Relaxed structures: HfZrSe2Te2

In a sheet of HfZrSe2Te2, every Zr atom was replaced by Ti, Mo or Sn. Each began in the structure of HfZrSe2Te2, and the atoms and the in-plane lattice relaxed within its symmetry.

A sheet of HfZrSe2Te2, relaxed in PBE (VASP):
6
Lattice="6.715 0 0 0 3.8771 0 0 0 16.4108" pbc="T T F"
Te 2.231 0 6.521
Te 5.603 1.939 6.521
Hf 6.711 0 8.389
Zr 3.358 1.939 8.404
Se 4.507 0 9.884
Se 1.092 1.939 9.867

A sheet of HfTiSe2Te2, relaxed in PBE (VASP):
6
Lattice="6.5253 0 0 0 3.7546 0 0 0 16.323" pbc="T T F"
Te 2.211 0 6.512
Te 5.394 1.877 6.483
Ti 3.268 1.877 8.332
Hf 6.523 0 8.391
Se 4.285 0 9.774
Se 1.157 1.877 9.841

A sheet of HfMoSe2Te2, spin-polarized, unstable to distortion according to a learned potential, relaxed in PBE (VASP):
6
Lattice="6.2699 0 0 0 3.6321 0 0 0 16.3504" pbc="T T F"
Te 5.209 1.816 6.409
Te 2.101 0 6.476
Mo 3.186 1.816 8.285
Hf 6.26 0 8.423
Se 4.084 0 9.888
Se 1.105 1.816 9.938

A sheet of HfSnSe2Te2, relaxed in PBE (VASP):
6
Lattice="7.0409 0 0 0 3.8703 0 0 0 16.3748" pbc="T T F"
Te 2.024 0 6.484
Te 6.075 1.935 6.554
Sn 3.594 1.935 8.126
Hf 7.04 0 8.617
Se 4.699 0 9.808
Se 1.212 1.935 9.906

A sheet of HfTiSe2Te2, held on the lattice of HfZrSe2Te2, relaxed in PBE (VASP):
6
Lattice="6.7161 0 0 0 3.8771 0 0 0 16.4108" pbc="T T F"
Te 2.281 0 6.606
Te 5.552 1.939 6.577
Hf 6.714 0 8.433
Ti 3.365 1.939 8.385
Se 4.413 0 9.76
Se 1.182 1.939 9.824
